Trigonal Sr2Al3Ge from first principles

Sr2Al3Ge was modelled from Sr2Al3Sn (R-3m) by replacing Sn by Ge.

Structure relaxed by r2SCAN in our DFT code. Relaxed separately: PBEsol (our DFT code).

Computing times, on virtual CPUs of a shared AMD EPYC server
Method | k-points | One run
r2SCAN (our DFT code) | 8×8×8 | 39 s on 1 CPU
PBEsol (our DFT code) | 8×8×8 | 26 s on 1 CPU
OFR2 (VASP) | 8×8×8 | not given
rSCAN (VASP) | 8×8×8 | not given
HSE06 (our DFT code) | 7×7×7 | 35 s on 4 CPUs
HSE12s (our DFT code) | 7×7×7 | 37 s on 4 CPUs
One run is the wall time to compute the 6-atom cell from scratch, at fixed geometry with those k-points, plus any analysis of its bands, orbitals and charges, which differs between methods.

The plasma energy is the unscreened one, from the bands' slopes on the Fermi surface, which was sampled on a fine grid of its own, and not on the k-mesh. It is not the plasmon's energy, which is shifted by transitions between bands. Among metals that have been measured, Drude fits to optical data mostly come within 10% of such values for simple and noble metals. They are up to about 40% lower for transition metals and their compounds, and lower still for strongly correlated ones. The mean over directions is a root mean square. The resistivity is only the part that phonons cause in a perfect, ordered crystal, by the Boltzmann equation with harmonic phonons and no thermal expansion. ABINIT's is scaled to our DFT code's PBEsol plasma energy. In tests, half of 74 compounds measured 1.1 to 2 times r2SCAN's value, or 1.2 to 2.1 times PBEsol's, in part from their defects. A quarter measured more, carbides often several times as much, and a few about a third less than was computed. The mean over directions is the inverse of the mean conductivity, and is near a polycrystal's value.

Property | r2SCAN | PBEsol
Formation energy (eV/atom) | −0.355 | −0.359
Volume per atom (Å³) | 22.92 | 22.34
Resistivity from phonons at 300 K (mean over directions), in μΩ cm | 30.5 | 31.1
Drude plasma energy (mean over directions), in eV | 4.43 | 4.37

It has no band gap in r2SCAN. It has none in HSE06 or HSE12s either.

At 0 K, r2SCAN finds no imaginary vibration in a supercell of 48 atoms.

Trigonal, R-3m (No. 166, hexagonal axes), with a = 5.689 Å, c = 14.718 Å
Al 9d (0, 1/2, 1/2)
Sr 6c (0, 0, 0.3746)
Ge 3a (0, 0, 0)